Relaxed structures: MoSSe

In MoSSe, every Mo atom was replaced by Ti, Hf, W or Re. Each began in the structure of MoSSe, and the atoms and the lattice relaxed within its symmetry.

HfSSe (P63mc), relaxed in PBE+D3(BJ) (GPAW):
{"group": "P6_3mc", "cell": {"a": 3.574, "c": 12.387}, "sites": [["Hf", "2b", "1/3", "2/3", 0.7563], ["S", "2b", "1/3", "2/3", 0.3776], ["Se", "2b", "1/3", "2/3", 0.1161]]}

TiSSe (P63mc), held on the lattice of MoSSe, relaxed in PBE+D3(BJ) (GPAW):
{"group": "P6_3mc", "cell": {"a": 3.211, "c": 12.364}, "sites": [["S", "2b", "1/3", "2/3", 0.3767], ["Se", "2b", "1/3", "2/3", 0.116], ["Ti", "2b", "1/3", "2/3", 0.7573]]}
